Relaxed structures from a DFT study of K on Ga's site in GaAs (F-43m); K relaxed off the site

They can include metastable forms, forms that only their symmetry keeps from distorting, and reference structures, such as a clean host or a free molecule. Many lattices were held, and may come from another functional.

A supercell with the defect (32 As, 31 Ga and 1 K atoms, charge -2), relaxed in r2SCAN:
64
Lattice="0 11.3437 0 -11.3437 0 0 0 0 11.3437" pbc="T T T"
Ga -8.518 2.817 0.029
Ga -5.733 5.603 0
Ga -11.342 5.672 0
Ga -5.664 11.338 0
K -0.525 10.807 0.538
As -9.902 1.433 1.391
As -4.227 1.433 1.392
As -7.112 4.223 1.432
As -1.409 4.239 1.411
As -4.343 6.993 1.392
As -9.902 7.109 1.392
As -7.097 9.927 1.411
As -2.186 9.15 2.188
Ga -8.498 0.086 2.803
Ga -11.251 2.838 2.802
Ga -5.662 2.821 2.832
Ga -8.515 5.674 2.832
Ga -2.826 5.669 2.828
Ga -5.668 8.51 2.828
Ga -2.915 0.005 2.917
Ga -11.331 8.42 2.917
As -1.389 1.434 4.229
As -4.247 4.247 4.249
As -7.088 7.089 4.249
As -9.902 9.946 4.229
As -7.069 1.415 4.277
As -9.921 4.267 4.276
As -1.39 6.992 4.347
As -4.344 9.946 4.346
Ga -8.506 2.83 5.666
Ga -2.83 2.821 5.664
Ga -11.342 5.602 5.736
Ga -5.67 5.666 5.672
Ga -8.515 8.506 5.664
Ga -2.827 8.51 5.67
Ga -11.342 11.338 5.666
Ga -5.733 11.338 5.736
As -9.92 1.415 7.091
As -4.273 1.415 7.072
As -7.089 4.247 7.091
As -1.429 4.222 7.116
As -9.921 7.062 7.071
As -4.247 7.089 7.091
As -7.113 9.906 7.115
As -1.409 9.927 7.098
Ga -2.799 0.085 8.501
Ga -5.663 2.83 8.508
Ga -0.027 2.815 8.523
Ga -8.506 5.673 8.508
Ga -2.83 5.674 8.517
Ga -11.251 8.536 8.5
Ga -5.662 8.506 8.517
Ga -8.52 11.308 8.522
As -7.088 1.415 9.922
As -1.386 1.428 9.909
As -9.92 4.247 9.922
As -4.274 4.266 9.923
As -7.069 7.062 9.923
As -1.389 7.109 9.904
As -9.906 9.949 9.907
As -4.227 9.946 9.904
Ga -2.8 2.837 11.253
Ga -2.914 8.422 11.332
Ga -8.499 8.536 11.253

A supercell with the defect (108 As, 107 Ga and 1 K atoms, charge -2), relaxed in r2SCAN:
216
Lattice="0 17.0155 0 -17.0155 0 0 0 0 17.0155" pbc="T T T"
Ga -14.162 2.853 0.032
Ga -11.333 5.682 0.001
Ga -0.003 11.366 0.003
Ga -5.649 17.012 0.003
K -0.503 16.511 0.505
As -9.925 1.419 1.416
As -4.225 1.437 1.392
As -15.547 1.469 1.399
As -1.407 4.236 1.407
As -12.733 4.282 1.416
As -7.088 4.256 1.418
As -15.596 7.09 1.416
As -9.929 7.087 1.423
As -4.251 7.091 1.417
As -12.76 9.927 1.418
As -7.136 9.88 1.428
As -1.42 9.935 1.419
As -4.356 12.66 1.392
As -15.578 12.79 1.392
As -9.925 12.765 1.417
As -12.779 15.608 1.407
As -7.081 15.596 1.419
As -2.177 14.839 2.177
Ga -8.502 0.004 2.833
Ga -14.168 0.096 2.806
Ga -16.919 2.847 2.806
Ga -11.342 2.842 2.836
Ga -5.656 2.829 2.821
Ga -14.173 5.674 2.836
Ga -8.506 5.669 2.836
Ga -2.816 5.659 2.816
Ga -17.012 8.513 2.833
Ga -11.346 8.509 2.836
Ga -5.672 8.5 2.838
Ga -8.516 11.343 2.838
Ga -14.187 11.36 2.821
Ga -2.845 11.352 2.845
Ga -11.356 14.199 2.816
Ga -5.663 14.171 2.845
Ga -2.919 0.006 2.919
Ga -17.01 14.097 2.919
As -1.392 1.437 4.225
As -4.246 4.254 4.246
As -12.762 12.77 4.246
As -15.578 15.623 4.225
As -12.729 1.423 4.281
As -7.094 1.428 4.257
As -15.592 4.286 4.282
As -9.925 4.26 4.257
As -12.755 7.09 4.257
As -7.09 7.084 4.257
As -1.417 7.091 4.251
As -15.587 9.922 4.257
As -9.931 9.925 4.257
As -4.259 9.918 4.259
As -7.098 12.756 4.259
As -9.925 15.598 4.251
As -1.393 12.659 4.356
As -4.356 15.623 4.356
Ga -0.003 17.012 5.649
Ga -11.327 0.004 5.684
Ga -5.746 0.009 5.746
Ga -14.174 2.842 5.669
Ga -8.509 2.843 5.667
Ga -2.821 2.829 5.656
Ga -17.011 5.689 5.684
Ga -11.343 5.673 5.672
Ga -5.667 5.664 5.667
Ga -14.173 8.506 5.667
Ga -8.508 8.507 5.671
Ga -2.838 8.5 5.672
Ga -17.006 11.269 5.746
Ga -11.352 11.348 5.667
Ga -5.674 11.342 5.674
Ga -14.187 14.194 5.656
Ga -8.516 14.177 5.672
Ga -2.845 14.171 5.663
As -15.599 1.416 7.081
As -9.917 1.424 7.098
As -4.257 1.428 7.094
As -12.758 4.258 7.094
As -7.089 4.254 7.089
As -1.418 4.256 7.088
As -15.592 7.099 7.098
As -9.925 7.09 7.091
As -4.257 7.084 7.09
As -12.761 9.926 7.089
As -7.092 9.923 7.092
As -1.428 9.879 7.136
As -15.587 12.758 7.094
As -9.931 12.758 7.09
As -4.259 12.756 7.098
As -12.76 15.597 7.088
As -7.136 15.587 7.136
As -1.42 15.596 7.081
Ga -14.18 0.002 8.504
Ga -8.529 0.003 8.529
Ga -2.833 0.004 8.502
Ga -17.013 2.835 8.504
Ga -11.343 2.838 8.508
Ga -5.667 2.843 8.509
Ga -14.177 5.672 8.508
Ga -8.506 5.672 8.506
Ga -2.836 5.669 8.506
Ga -17.013 8.487 8.529
Ga -11.344 8.509 8.506
Ga -5.671 8.507 8.508
Ga -14.173 11.348 8.509
Ga -8.508 11.345 8.508
Ga -2.838 11.343 8.516
Ga -17.012 14.182 8.502
Ga -11.346 14.18 8.506
Ga -5.672 14.177 8.516
As -12.759 1.421 9.923
As -7.098 1.424 9.917
As -1.416 1.419 9.925
As -15.595 4.256 9.923
As -9.925 4.256 9.925
As -4.257 4.26 9.925
As -12.759 7.09 9.925
As -7.091 7.09 9.925
As -1.423 7.086 9.929
As -15.592 9.917 9.917
As -9.925 9.925 9.925
As -4.258 9.925 9.931
As -12.755 12.759 9.925
As -7.09 12.758 9.931
As -1.417 12.765 9.925
As -15.596 15.6 9.925
As -9.929 15.592 9.929
As -4.251 15.598 9.925
Ga -11.333 -0.001 11.333
Ga -5.684 0.004 11.327
Ga -14.185 2.83 11.348
Ga -8.508 2.838 11.343
Ga -2.836 2.842 11.342
Ga -11.345 5.67 11.345
Ga -5.672 5.673 11.343
Ga -0.001 5.682 11.333
Ga -14.177 8.507 11.343
Ga -8.506 8.509 11.343
Ga -2.836 8.509 11.346
Ga -17.011 11.331 11.327
Ga -11.343 11.343 11.343
Ga -14.173 14.179 11.342
Ga -8.506 14.18 11.346
Ga -17.01 0.005 11.356
Ga -5.667 11.348 11.352
Ga -2.816 14.199 11.356
As -4.281 1.423 12.729
As -1.416 4.282 12.733
As -15.592 12.734 12.729
As -12.733 15.6 12.733
As -15.591 1.424 12.767
As -9.923 1.421 12.759
As -12.761 4.254 12.761
As -7.094 4.258 12.758
As -15.595 7.092 12.759
As -9.925 7.09 12.759
As -4.257 7.09 12.755
As -12.758 9.921 12.758
As -7.089 9.926 12.761
As -1.418 9.927 12.76
As -9.925 12.759 12.755
As -4.246 12.77 12.762
As -7.088 15.597 12.76
As -1.407 15.608 12.779
Ga -8.504 0.002 14.18
Ga -2.806 0.096 14.168
Ga -11.348 2.83 14.185
Ga -5.669 2.842 14.174
Ga -0.033 2.853 14.163
Ga -14.185 5.668 14.185
Ga -8.508 5.672 14.177
Ga -2.836 5.674 14.173
Ga -17.013 8.511 14.18
Ga -11.343 8.507 14.177
Ga -5.667 8.506 14.173
Ga -14.174 11.346 14.174
Ga -8.509 11.348 14.173
Ga -2.821 11.36 14.187
Ga -16.919 14.209 14.168
Ga -11.342 14.179 14.173
Ga -5.656 14.194 14.187
Ga -14.162 16.983 14.162
As -1.399 1.468 15.547
As -15.547 15.616 15.547
As -12.767 1.424 15.591
As -7.081 1.416 15.599
As -15.591 4.248 15.591
As -9.923 4.256 15.594
As -4.281 4.286 15.592
As -12.759 7.092 15.594
As -7.098 7.099 15.592
As -1.416 7.09 15.596
As -15.599 9.935 15.599
As -9.917 9.917 15.592
As -4.257 9.922 15.587
As -12.729 12.734 15.592
As -7.094 12.758 15.587
As -1.392 12.79 15.578
As -9.925 15.6 15.596
As -4.225 15.623 15.578
Ga -2.806 2.847 16.919
Ga -14.168 14.209 16.919
Ga -11.356 0.005 17.01
Ga -8.504 2.835 17.013
Ga -17.01 5.66 17.01
Ga -5.684 5.689 17.011
Ga -14.18 8.511 17.013
Ga -8.529 8.487 17.013
Ga -2.833 8.513 17.012
Ga -11.327 11.332 17.011
Ga -5.746 11.27 17.006
Ga -2.919 14.097 17.009
Ga -8.502 14.182 17.012

A supercell with the defect (32 As, 31 Ga and 1 K atoms, charge -2), relaxed in HSE06 with r2SCAN's correction to the forces for the k-mesh:
64
Lattice="0 11.3332 0 -11.3332 0 0 0 0 11.3332" pbc="T T T"
Ga -8.508 2.824 0.023
K -0.523 10.806 0.531
As -9.89 1.442 1.387
As -4.221 1.443 1.386
As -7.103 4.23 1.425
As -1.406 4.246 1.405
As -4.334 7 1.383
As -9.89 7.112 1.386
As -7.087 9.927 1.405
As -2.184 9.149 2.184
Ga -8.487 0.093 2.797
Ga -11.24 2.846 2.796
Ga -5.654 2.829 2.826
Ga -8.504 5.679 2.826
Ga -2.82 5.678 2.819
Ga -5.655 8.514 2.819
Ga -2.909 0.017 2.909
Ga -11.316 8.423 2.909
As -1.386 1.443 4.22
As -4.238 4.256 4.238
As -7.077 7.095 4.238
As -9.89 9.947 4.221
As -7.059 1.425 4.268
As -9.909 4.274 4.267
As -1.385 6.999 4.334
As -4.334 9.949 4.334
Ga -11.33 0.003 5.657
Ga -5.725 0.003 5.726
Ga -8.496 2.837 5.656
Ga -2.826 2.829 5.654
Ga -11.33 5.607 5.726
Ga -5.661 5.672 5.661
Ga -8.504 8.507 5.654
Ga -2.82 8.514 5.655
As -9.907 1.425 7.078
As -4.267 1.424 7.059
As -1.425 4.229 7.104
As -7.079 4.254 7.078
As -9.909 7.066 7.059
As -4.238 7.094 7.076
As -7.103 9.907 7.103
As -1.406 9.927 7.086
Ga -2.796 0.093 8.488
Ga -5.656 2.837 8.495
Ga -0.024 2.822 8.51
Ga -8.496 5.677 8.495
Ga -2.826 5.678 8.503
Ga -11.24 8.536 8.487
Ga -5.654 8.506 8.504
Ga -8.51 11.308 8.509
As -7.079 1.425 9.907
As -1.386 1.439 9.894
As -9.908 4.254 9.907
As -4.267 4.273 9.908
As -7.06 7.066 9.908
As -1.386 7.111 9.889
As -9.893 9.947 9.892
As -4.221 9.947 9.89
Ga -2.797 2.845 11.239
Ga -8.488 8.536 11.239
Ga -5.657 0.004 11.329
Ga -5.725 5.608 11.33
Ga -11.329 5.676 11.329
Ga -2.908 8.424 11.315

A supercell with the defect (32 As, 31 Ga and 1 K atoms, charge -2), relaxed in PBEsol with r2SCAN's correction to the forces for the k-mesh:
64
Lattice="0 11.3667 0 -11.3667 0 0 0 0 11.3667" pbc="T T T"
Ga -8.538 2.829 0.02
K -0.569 10.798 0.569
As -9.951 1.415 1.345
As -4.224 1.452 1.384
As -7.133 4.234 1.434
As -1.406 4.261 1.406
As -4.351 7.015 1.39
As -9.914 7.143 1.384
As -7.106 9.961 1.406
As -2.227 9.14 2.227
Ga -8.517 0.104 2.788
Ga -11.262 2.85 2.788
Ga -5.665 2.835 2.831
Ga -8.531 5.701 2.831
Ga -2.827 5.693 2.827
Ga -5.674 8.54 2.827
Ga -2.92 0.018 2.92
Ga -11.349 8.447 2.92
As -1.384 1.452 4.224
As -4.25 4.269 4.25
As -7.098 7.117 4.25
As -9.914 9.983 4.224
As -7.081 1.428 4.275
As -9.939 4.286 4.275
As -1.39 7.015 4.351
As -4.351 9.976 4.351
Ga -11.361 0.006 5.667
Ga -8.519 2.848 5.667
Ga -2.832 2.835 5.665
Ga -5.677 5.689 5.677
Ga -8.531 8.535 5.665
Ga -2.827 8.54 5.674
Ga -5.751 0.003 5.751
Ga -11.364 5.616 5.751
As -9.935 1.432 7.096
As -4.275 1.428 7.081
As -1.434 4.234 7.133
As -7.099 4.268 7.099
As -9.939 7.092 7.081
As -4.25 7.117 7.098
As -7.133 9.933 7.133
As -1.406 9.961 7.106
Ga -2.788 0.104 8.517
Ga -5.667 2.848 8.519
Ga -0.02 2.829 8.538
Ga -8.519 5.699 8.519
Ga -2.832 5.701 8.531
Ga -5.665 8.535 8.531
Ga -11.262 8.579 8.517
Ga -8.538 11.347 8.538
As -7.096 1.432 9.935
As -9.935 4.27 9.935
As -4.275 4.286 9.939
As -7.081 7.092 9.939
As -1.384 7.143 9.915
As -4.224 9.983 9.915
As -1.345 1.415 9.951
As -9.951 10.021 9.951
Ga -2.788 2.85 11.262
Ga -2.92 8.447 11.349
Ga -8.517 8.579 11.262
Ga -5.668 0.006 11.361
Ga -5.751 5.616 11.364
Ga -11.361 5.699 11.361
